Relaxed structures: GeC

Biaxial strain was applied to GeC in the (0001) plane. Positive strain is tensile. The atoms and the rest of the lattice relaxed, so that the only stress is the imposed one.

GeC (P63mc), relaxed in SCAN (GPAW):
{"group": "P6_3mc", "cell": {"a": 3.229, "c": 10.594}, "sites": [["C", "2a", 0, 0, 0.0007], ["C", "2b", "1/3", "2/3", 0.25], ["Ge", "2a", 0, 0, 0.1875], ["Ge", "2b", "1/3", "2/3", 0.4378]]}

GeC (P63mc), -2% biaxial strain in the (0001) plane, relaxed in r2SCAN (VASP):
{"group": "P6_3mc", "cell": {"a": 3.163, "c": 10.627}, "sites": [["C", "2a", 0, 0, 0.0013], ["C", "2b", "1/3", "2/3", 0.2506], ["Ge", "2a", 0, 0, 0.1869], ["Ge", "2b", "1/3", "2/3", 0.4372]]}

GeC (P63mc), -2% biaxial strain in the (0001) plane, relaxed in PBEsol (Quantum ESPRESSO):
{"group": "P6_3mc", "cell": {"a": 3.157, "c": 10.614}, "sites": [["C", "2a", 0, 0, 0.0013], ["C", "2b", "1/3", "2/3", 0.2507], ["Ge", "2a", 0, 0, 0.1868], ["Ge", "2b", "1/3", "2/3", 0.4371]]}

GeC (P63mc), -2% biaxial strain in the (0001) plane, relaxed in SCAN (GPAW):
{"group": "P6_3mc", "cell": {"a": 3.165, "c": 10.645}, "sites": [["C", "2a", 0, 0, 0.0013], ["C", "2b", "1/3", "2/3", 0.2507], ["Ge", "2a", 0, 0, 0.1868], ["Ge", "2b", "1/3", "2/3", 0.4371]]}

GeC (P63mc), -2% biaxial strain in the (0001) plane, relaxed in LDA (CP2K):
{"group": "P6_3mc", "cell": {"a": 3.117, "c": 10.482}, "sites": [["C", "2a", 0, 0, 0.0013], ["C", "2b", "1/3", "2/3", 0.2506], ["Ge", "2a", 0, 0, 0.1869], ["Ge", "2b", "1/3", "2/3", 0.4372]]}

GeC (P63mc), -1% biaxial strain in the (0001) plane, relaxed in r2SCAN (VASP):
{"group": "P6_3mc", "cell": {"a": 3.195, "c": 10.603}, "sites": [["C", "2a", 0, 0, 0.0009], ["C", "2b", "1/3", "2/3", 0.2502], ["Ge", "2a", 0, 0, 0.1873], ["Ge", "2b", "1/3", "2/3", 0.4376]]}

GeC (P63mc), -1% biaxial strain in the (0001) plane, relaxed in PBEsol (Quantum ESPRESSO):
{"group": "P6_3mc", "cell": {"a": 3.189, "c": 10.587}, "sites": [["C", "2a", 0, 0, 0.001], ["C", "2b", "1/3", "2/3", 0.2503], ["Ge", "2a", 0, 0, 0.1872], ["Ge", "2b", "1/3", "2/3", 0.4375]]}

GeC (P63mc), -1% biaxial strain in the (0001) plane, relaxed in SCAN (GPAW):
{"group": "P6_3mc", "cell": {"a": 3.197, "c": 10.619}, "sites": [["C", "2a", 0, 0, 0.001], ["C", "2b", "1/3", "2/3", 0.2503], ["Ge", "2a", 0, 0, 0.1872], ["Ge", "2b", "1/3", "2/3", 0.4375]]}

GeC (P63mc), -1% biaxial strain in the (0001) plane, relaxed in LDA (CP2K):
{"group": "P6_3mc", "cell": {"a": 3.148, "c": 10.459}, "sites": [["C", "2a", 0, 0, 0.001], ["C", "2b", "1/3", "2/3", 0.2502], ["Ge", "2a", 0, 0, 0.1872], ["Ge", "2b", "1/3", "2/3", 0.4376]]}

GeC (P63mc), +1% biaxial strain in the (0001) plane, relaxed in r2SCAN (VASP):
{"group": "P6_3mc", "cell": {"a": 3.259, "c": 10.56}, "sites": [["C", "2a", 0, 0, 0.0004], ["C", "2b", "1/3", "2/3", 0.2496], ["Ge", "2a", 0, 0, 0.1879], ["Ge", "2b", "1/3", "2/3", 0.4382]]}

GeC (P63mc), +1% biaxial strain in the (0001) plane, relaxed in PBEsol (Quantum ESPRESSO):
{"group": "P6_3mc", "cell": {"a": 3.254, "c": 10.539}, "sites": [["C", "2a", 0, 0, 0.0003], ["C", "2b", "1/3", "2/3", 0.2496], ["Ge", "2a", 0, 0, 0.1879], ["Ge", "2b", "1/3", "2/3", 0.4382]]}

GeC (P63mc), +1% biaxial strain in the (0001) plane, relaxed in SCAN (GPAW):
{"group": "P6_3mc", "cell": {"a": 3.261, "c": 10.57}, "sites": [["C", "2a", 0, 0, 0.0005], ["C", "2b", "1/3", "2/3", 0.2496], ["Ge", "2a", 0, 0, 0.1878], ["Ge", "2b", "1/3", "2/3", 0.4381]]}

GeC (P63mc), +1% biaxial strain in the (0001) plane, relaxed in LDA (CP2K):
{"group": "P6_3mc", "cell": {"a": 3.212, "c": 10.417}, "sites": [["C", "2a", 0, 0, 0.0005], ["C", "2b", "1/3", "2/3", 0.2496], ["Ge", "2a", 0, 0, 0.1878], ["Ge", "2b", "1/3", "2/3", 0.4381]]}

GeC (P63mc), +2% biaxial strain in the (0001) plane, relaxed in r2SCAN (VASP):
{"group": "P6_3mc", "cell": {"a": 3.292, "c": 10.54}, "sites": [["C", "2a", 0, 0, 0.0002], ["C", "2b", "1/3", "2/3", 0.2493], ["Ge", "2a", 0, 0, 0.1881], ["Ge", "2b", "1/3", "2/3", 0.4384]]}

GeC (P63mc), +2% biaxial strain in the (0001) plane, relaxed in PBEsol (Quantum ESPRESSO):
{"group": "P6_3mc", "cell": {"a": 3.286, "c": 10.516}, "sites": [["C", "2a", 0, 0, 0.0001], ["C", "2b", "1/3", "2/3", 0.2492], ["Ge", "2a", 0, 0, 0.1882], ["Ge", "2b", "1/3", "2/3", 0.4385]]}

GeC (P63mc), +2% biaxial strain in the (0001) plane, relaxed in SCAN (GPAW):
{"group": "P6_3mc", "cell": {"a": 3.294, "c": 10.548}, "sites": [["C", "2a", 0, 0, 0.0002], ["C", "2b", "1/3", "2/3", 0.2493], ["Ge", "2a", 0, 0, 0.1881], ["Ge", "2b", "1/3", "2/3", 0.4384]]}

GeC (P63mc), +2% biaxial strain in the (0001) plane, relaxed in LDA (CP2K):
{"group": "P6_3mc", "cell": {"a": 3.244, "c": 10.397}, "sites": [["C", "2a", 0, 0, 0.0003], ["C", "2b", "1/3", "2/3", 0.2493], ["Ge", "2a", 0, 0, 0.188], ["Ge", "2b", "1/3", "2/3", 0.4384]]}

GeC (P63mc), +2% biaxial strain in the (0001) plane, other dimensions held, relaxed in r2SCAN (VASP):
{"group": "P6_3mc", "cell": {"a": 3.292, "c": 10.581}, "sites": [["C", "2a", 0, 0, 0.0003], ["C", "2b", "1/3", "2/3", 0.2494], ["Ge", "2a", 0, 0, 0.188], ["Ge", "2b", "1/3", "2/3", 0.4383]]}

GeC (P63mc), +2% biaxial strain in the (0001) plane, other dimensions held, relaxed in PBEsol (Quantum ESPRESSO):
{"group": "P6_3mc", "cell": {"a": 3.286, "c": 10.562}, "sites": [["C", "2a", 0, 0, 0.0002], ["C", "2b", "1/3", "2/3", 0.2494], ["Ge", "2a", 0, 0, 0.1881], ["Ge", "2b", "1/3", "2/3", 0.4383]]}

GeC (P63mc), +2% biaxial strain in the (0001) plane, other dimensions held, relaxed in SCAN (GPAW):
{"group": "P6_3mc", "cell": {"a": 3.294, "c": 10.594}, "sites": [["C", "2a", 0, 0, 0.0003], ["C", "2b", "1/3", "2/3", 0.2495], ["Ge", "2a", 0, 0, 0.1879], ["Ge", "2b", "1/3", "2/3", 0.4383]]}

GeC (P63mc), +2% biaxial strain in the (0001) plane, other dimensions held, relaxed in LDA (CP2K):
{"group": "P6_3mc", "cell": {"a": 3.244, "c": 10.437}, "sites": [["C", "2a", 0, 0, 0.0004], ["C", "2b", "1/3", "2/3", 0.2494], ["Ge", "2a", 0, 0, 0.1879], ["Ge", "2b", "1/3", "2/3", 0.4383]]}
